Relaxed structures: MgZn3Se3Te

One point defect at a time was put into MgZn3Se3Te: Te-on-Se antisite (next to 1 Mg and 3 Zn); Mg interstitial. The perfect cell has 32 atoms. Its lattice was held, and the atoms relaxed.

A neutral Te-on-Se antisite (next to 1 Mg and 3 Zn) in MgZn3Se3Te (P3m1), 32-atom cell, relaxed in HSE06:
{"group": "P3m1", "cell": {"a": 8.304, "c": 13.62}, "sites": [["Mg", "1a", 0, 0, 0.2696], ["Mg", "3d", 0.5001, 0.0003, 0.2536], ["Se", "1a", 0, 0, 0.5564], ["Se", "1b", "1/3", "2/3", 0.3169], ["Se", "3d", 0.0016, 0.5008, 0.556], ["Se", "3d", 0.3382, 0.1691, 0.3211], ["Se", "3d", 0.5, 0, 0.0635], ["Te", "1a", 0, 0, 0.067], ["Te", "1b", "1/3", "2/3", 0.8114], ["Te", "3d", 0.3352, 0.1676, 0.8093], ["Zn", "1a", 0, 0, 0.7382], ["Zn", "1b", "1/3", "2/3", 0.0061], ["Zn", "1b", "1/3", "2/3", 0.4984], ["Zn", "3d", 0.0013, 0.5006, 0.7363], ["Zn", "3d", 0.3351, 0.1675, 0.5018], ["Zn", "3d", 0.3456, 0.1728, 0.0037]]}

A neutral Te-on-Se antisite (next to 1 Mg and 3 Zn) in MgZn3Se3Te (P3m1), 32-atom cell, relaxed in PBEsol:
{"group": "P3m1", "cell": {"a": 8.218, "c": 13.499}, "sites": [["Mg", "1a", 0, 0, 0.2705], ["Mg", "3d", 0.5, 0, 0.2526], ["Se", "1a", 0, 0, 0.5569], ["Se", "1b", "1/3", "2/3", 0.3186], ["Se", "3d", 0, 0.5, 0.0615], ["Se", "3d", 0.0018, 0.5009, 0.5566], ["Se", "3d", 0.3392, 0.1696, 0.3229], ["Te", "1a", 0, 0, 0.0664], ["Te", "1b", "1/3", "2/3", 0.8111], ["Te", "3d", 0.3351, 0.1675, 0.809], ["Zn", "1a", 0, 0, 0.7381], ["Zn", "1b", "1/3", "2/3", 0.0049], ["Zn", "1b", "1/3", "2/3", 0.4995], ["Zn", "3d", 0.0014, 0.5007, 0.7364], ["Zn", "3d", 0.3352, 0.1676, 0.5031], ["Zn", "3d", 0.3452, 0.1726, 0.0026]]}

A neutral Te-on-Se antisite (next to 1 Mg and 3 Zn) in MgZn3Se3Te (P3m1), 32-atom cell, relaxed in r2SCAN:
{"group": "P3m1", "cell": {"a": 8.268, "c": 13.557}, "sites": [["Mg", "1a", 0, 0, 0.2702], ["Mg", "3d", 0.5001, 0.0003, 0.2535], ["Se", "1a", 0, 0, 0.5566], ["Se", "1b", "1/3", "2/3", 0.3175], ["Se", "3d", 0.0017, 0.5009, 0.5563], ["Se", "3d", 0.3385, 0.1692, 0.3218], ["Se", "3d", 0.5001, 0.0001, 0.0628], ["Te", "1a", 0, 0, 0.0667], ["Te", "1b", "1/3", "2/3", 0.8112], ["Te", "3d", 0.3352, 0.1676, 0.809], ["Zn", "1a", 0, 0, 0.7381], ["Zn", "1b", "1/3", "2/3", 0.0056], ["Zn", "1b", "1/3", "2/3", 0.4988], ["Zn", "3d", 0.0014, 0.5007, 0.7363], ["Zn", "3d", 0.3352, 0.1676, 0.5024], ["Zn", "3d", 0.3455, 0.1727, 0.0031]]}

A neutral Mg interstitial in MgZn3Se3Te (P3m1), 32-atom cell, relaxed in HSE06:
33
Lattice="4.1521 -7.1917 0 -8.3042 0 0 0 0 -13.62" pbc="T T T"
Zn -4.099 -4.825 -13.465
Te 0.068 -4.837 -10.994
Te -6.158 -1.236 -10.994
Te -4.092 -4.829 -10.867
Te -2.024 -1.229 -10.941
Zn -1.996 -6.039 -9.965
Zn 0.064 -2.434 -10.009
Zn 2.123 -6.035 -9.934
Zn -4.093 -2.417 -9.934
Se 0.069 -2.437 -7.57
Se -2.013 -6.03 -7.517
Se 2.136 -6.03 -7.49
Se -4.09 -2.431 -7.49
Zn 0.058 -4.814 -6.793
Zn -6.183 -1.239 -6.793
Zn -1.989 -1.249 -6.784
Zn -4.087 -4.832 -6.743
Se 0.046 -4.804 -4.351
Se -6.197 -1.233 -4.351
Se -4.103 -4.823 -4.278
Se -1.968 -1.261 -4.334
Mg 2.109 -6.038 -3.462
Mg -4.097 -2.403 -3.462
Mg 0.087 -2.448 -3.465
Mg -2.021 -6.025 -3.444
Zn -4.112 -0.023 -2.003
Se 0.135 -2.475 -0.871
Se -2.082 -5.989 -0.757
Se 2.212 -5.934 -0.8
Se -4.136 -2.544 -0.8
Mg -1.983 -1.252 -0.075
Zn 0.077 -4.814 -0.013
Zn -6.173 -1.256 -0.013

A neutral Mg interstitial in MgZn3Se3Te (P3m1), 32-atom cell, relaxed in PBEsol:
33
Lattice="4.1089 -7.1168 0 -8.2178 0 0 0 0 -13.4987" pbc="T T T"
Zn -4.058 -4.774 -13.312
Te 0.067 -4.787 -10.899
Te -6.093 -1.222 -10.899
Te -2.002 -1.216 -10.837
Te -4.054 -4.776 -10.749
Zn -1.971 -5.979 -9.881
Zn 0.066 -2.41 -9.922
Zn 2.092 -5.974 -9.842
Zn -4.053 -2.383 -9.842
Se -1.991 -5.967 -7.46
Se 0.069 -2.412 -7.508
Se 2.111 -5.968 -7.426
Se -4.048 -2.403 -7.426
Zn -4.044 -4.782 -6.706
Zn 0.055 -4.764 -6.746
Zn -6.119 -1.224 -6.746
Zn -1.969 -1.236 -6.734
Se -4.062 -4.772 -4.271
Se 0.039 -4.765 -4.33
Se -6.126 -1.21 -4.33
Se -1.952 -1.245 -4.309
Mg -2.007 -5.958 -3.393
Mg 2.087 -5.971 -3.427
Mg -4.058 -2.381 -3.427
Mg 0.091 -2.425 -3.426
Zn -4.07 -0.022 -1.954
Se 2.194 -5.857 -0.788
Se -4.103 -2.53 -0.788
Se 0.158 -2.463 -0.849
Se -2.068 -5.923 -0.73
Mg -1.96 -1.241 -0.083
Zn 0.076 -4.782 -0.012
Zn -6.093 -1.233 -0.012

A neutral Mg interstitial in MgZn3Se3Te (P3m1), 32-atom cell, relaxed in r2SCAN:
33
Lattice="4.1342 -7.1607 0 -8.2685 0 0 0 0 -13.5572" pbc="T T T"
Zn -4.083 -4.803 -13.4
Te 0.067 -4.817 -10.939
Te -6.131 -1.23 -10.939
Te -2.015 -1.223 -10.882
Te -4.076 -4.807 -10.817
Zn 0.065 -2.424 -9.963
Zn -1.99 -6.012 -9.921
Zn 2.114 -6.007 -9.885
Zn -4.076 -2.408 -9.885
Se -2.007 -6.002 -7.488
Se 2.129 -6.003 -7.458
Se -4.073 -2.422 -7.458
Se 0.07 -2.427 -7.542
Zn 0.057 -4.794 -6.773
Zn -6.156 -1.233 -6.773
Zn -1.981 -1.243 -6.764
Zn -4.07 -4.811 -6.7
Se -4.087 -4.801 -4.252
Se 0.044 -4.782 -4.348
Se -1.956 -1.258 -4.33
Se -6.173 -1.227 -4.348
Mg 0.089 -2.438 -3.453
Mg -2.001 -6.006 -3.427
Mg 2.085 -6.02 -3.446
Mg -4.08 -2.376 -3.446
Zn -4.098 -0.021 -1.963
Se 0.145 -2.471 -0.866
Se 2.199 -5.907 -0.794
Se -4.12 -2.531 -0.794
Se -2.072 -5.964 -0.748
Mg -1.968 -1.251 -0.071
Zn 0.078 -4.795 -0.005
Zn -6.144 -1.25 -0.005
